Relaxed structures: KYAl8

Films of KYAl8 with (010) faces were cut to different thicknesses. Each has the bulk's composition, and bare surfaces. Indices refer to the conventional cell of the ordered crystal (C2/m). On the tetragonal axes of the simpler crystal in which K and Y aren't told apart, (010) is of the type {100}. The in-plane lattice was held at the bulk's, and all atoms relaxed.

The (010) surface of KYAl8 (C2/m), 4.3 Å film, relaxed in LDA (Quantum ESPRESSO):
20
Lattice="11.8592 -0.007 0 -2.9216 7.9635 0 0 0 15.1489" pbc="T T F"
K 5.93 -0.004 5.869
Al 9.806 1.394 6.321
Al -0.868 6.563 6.321
Al 0.384 2.431 6.402
Al 8.554 5.526 6.402
Al 2.739 1.219 6.494
Al 6.199 6.737 6.494
Al 7.751 3.076 6.621
Al 1.187 4.88 6.621
Y 4.469 3.978 7.035
Y 0 0 8.114
Al 8.577 0.895 8.528
Al 0.361 7.061 8.528
Al 4.085 1.548 8.747
Al 1.73 2.759 8.655
Al 7.208 5.198 8.655
Al 4.853 6.409 8.747
Al 6.522 2.577 8.828
Al 2.416 5.379 8.828
K -1.461 3.982 9.28

The (010) surface of KYAl8 (C2/m), 6.4 Å film, relaxed in LDA (Quantum ESPRESSO):
30
Lattice="11.8592 -0.007 0 -2.9216 7.9635 0 0 0 17.2978" pbc="T T F"
K 5.93 -0.004 5.909
Al 9.832 1.46 6.306
Al -0.895 6.496 6.306
Al 0.401 2.346 6.383
Al 7.742 3.12 6.443
Al 1.195 4.836 6.443
Al 8.537 5.61 6.383
Al 2.627 1.058 6.597
Al 6.31 6.899 6.597
Y 4.469 3.978 6.895
Y 0 0 8.649
Al 8.76 0.962 8.649
Al 4.126 1.526 8.649
Al 6.505 2.486 8.649
Al 1.77 2.841 8.649
K -1.461 3.982 8.649
Al 7.168 5.116 8.649
Al 2.433 5.471 8.649
Al 4.812 6.43 8.649
Al 0.177 6.995 8.649
Y 4.469 3.978 10.403
Al 2.627 1.058 10.701
Al 6.31 6.899 10.701
Al 0.401 2.346 10.915
Al 7.742 3.12 10.854
Al 1.195 4.836 10.854
Al 8.537 5.61 10.915
Al 9.832 1.46 10.992
Al -0.895 6.496 10.992
K 5.93 -0.004 11.389

The (010) surface of KYAl8 (C2/m), 8.6 Å film, relaxed in LDA (Quantum ESPRESSO):
40
Lattice="11.8592 -0.007 0 -2.9216 7.9635 0 0 0 19.4467" pbc="T T F"
K 5.93 -0.004 5.996
Al 9.777 1.473 6.266
Al -0.839 6.483 6.266
Al 0.366 2.342 6.382
Al 8.571 5.615 6.382
Al 7.685 3.141 6.465
Al 1.253 4.816 6.465
Al 2.587 1.06 6.59
Al 6.351 6.897 6.59
Y 4.469 3.978 6.892
Al 8.617 0.945 8.564
Al 1.789 2.909 8.583
K -1.461 3.982 8.577
Al 7.149 5.048 8.583
Al 0.32 7.012 8.564
Y 0 0 8.672
Al 4.053 1.573 8.67
Al 6.439 2.493 8.655
Al 2.499 5.464 8.655
Al 4.885 6.383 8.67
Al 9.889 1.478 10.791
Al 0.416 2.405 10.777
Y 4.469 3.978 10.775
Al 8.522 5.552 10.777
Al -0.951 6.478 10.791
K 5.93 -0.004 10.87
Al 2.68 1.069 10.864
Al 7.711 3.027 10.883
Al 1.227 4.93 10.883
Al 6.258 6.887 10.864
Y 0 0 12.555
Al 1.882 2.919 12.857
Al 7.056 5.038 12.857
Al 8.643 0.83 12.982
Al 0.294 7.126 12.982
Al 4.103 1.636 13.065
Al 4.835 6.32 13.065
Al 6.551 2.498 13.181
Al 2.386 5.458 13.181
K -1.461 3.982 13.451
